Hexagonal Sr3Cr2MoO9 from first principles

The starting structure is that of Ba3Cr2MoO9 (P63/mmc), with Ba replaced by Sr.

VASP relaxed the atoms and the lattice in PBE+U, with PBE PAW potentials (O, Cr_pv, Sr_sv, Mo_pv), a 520 eV cutoff, Gaussian smearing of 0.05 eV, U = 3.7 eV on Cr d, U = 4.38 eV on Mo d and 5×5×2 k-points along the computed cell's own vectors. r2SCAN was run once at that geometry, with no U, from the same starting spins. Its potential for Cr has the 3p shell in the core. The spins are collinear and spin–orbit coupling is left out, so no moment has an orbital part. An atom's moment is the part within a sphere round it, so the atoms' moments needn't add up to the cell's. In a test, such moments on V to Ni lay typically 0.2 to 0.4 μB from measured ordered moments. In a test, a search of spin orders like the one below ended with antiparallel spins for three in four known antiferromagnets, and with parallel ones for seven in eight ferromagnets.

Computing times, on virtual CPUs of a shared server
Method | k-points | Work | Runs | Total CPU time
PBE+U (VASP) | 5×5×2 | 1 cell of 30 atoms, relaxed | 7 | 2.9 h
r2SCAN (VASP) | 5×5×2 | 1 cell of 30 atoms, fixed geometry | 1 | 55 min
A total includes any relaxation, mostly from another method's geometry, and further runs for band edges, spin states, other properties or references, whose cells and meshes can differ.

A machine-learned potential finds that the relaxed structure, once disturbed, distorts and gains about 6 meV per atom or more. The PBE+U formation energy is against the pure elements, each relaxed by the same method but with no U on Cr or Mo. It includes the fitted corrections of Wang et al. (2021) that the Materials Project uses: −0.687 eV for each O, −1.999 eV for each Cr and −3.202 eV for each Mo. In a test on known compounds, such values lay typically 0.05 eV per atom from measured enthalpies, and over 0.18 in one case of ten. It doesn't show whether the crystal is stable against other compounds.

Property | Method and value
Net spin moment of the 30-atom cell | PBE+U gives 0.00 μB, r2SCAN gives 0.00 μB
Formation energy | PBE+U gives −2.732 eV/atom
Volume | PBE+U gives 12.73 Å³ per atom

In PBE+U the state given has antiparallel spins that cancel, and a gap at the computed k-points. Its spins started with sizes of 4 μB on Cr. The crystal was first relaxed from a start with parallel spins, and two other patterns of signs were then tried at that geometry. The lower lay 46 meV per atom of Cr below the first state, so it was relaxed in its turn and is the one given. The first had parallel spins, with a net moment of 12.00 μB for this cell. An order that wasn't tried may lie lower. The relaxation kept the symmetry of the atoms and their starting spins. Any distortions of under 0.02 Å were then averaged out.

The crystal is hexagonal (P63/mmc). Its 30-atom cell in extended XYZ format, in Å:
30
Lattice="5.6249 0 0 -2.8124 4.8713 0 0 0 13.9408" pbc="T T T"
O 0 4.787 10.456
O 1.333 2.478 10.456
O -1.333 2.478 10.456
O 2.812 0.084 3.485
O 1.479 2.393 3.485
O 4.145 2.393 3.485
O 2.812 3.305 5.858
O 4.268 0.783 5.858
O 1.357 0.783 5.858
O 0 1.567 8.083
O -1.456 4.088 8.083
O 1.456 4.088 8.083
O 0 1.567 12.829
O -1.456 4.088 12.829
O 1.456 4.088 12.829
O 2.812 3.305 1.112
O 4.268 0.783 1.112
O 1.357 0.783 1.112
Cr 0 3.248 9.188
Cr 2.812 1.624 2.218
Cr 2.812 1.624 4.753
Cr 0 3.248 11.723
Sr 0 0 10.456
Sr 0 0 3.485
Sr 2.812 1.624 8.511
Sr 0 3.248 5.43
Sr 0 3.248 1.541
Sr 2.812 1.624 12.4
Mo 0 0 6.97
Mo 0 0 0

Spin moments in μB, in the same order of atoms:
PBE+U: 0.00 0.00 0.00 0.00 0.00 0.00 0.00 0.00 0.00 0.00 0.00 0.00 0.00 0.00 0.00 0.00 0.00 0.00 2.83 2.83 −2.83 −2.83 0.00 0.00 0.00 0.00 0.00 0.00 0.00 0.00
r2SCAN: 0.00 0.00 0.00 0.00 0.00 0.00 0.00 0.00 0.00 0.00 0.00 0.00 0.00 0.00 0.00 0.00 0.00 0.00 2.69 2.69 −2.69 −2.69 0.00 0.00 0.00 0.00 0.00 0.00 0.00 0.00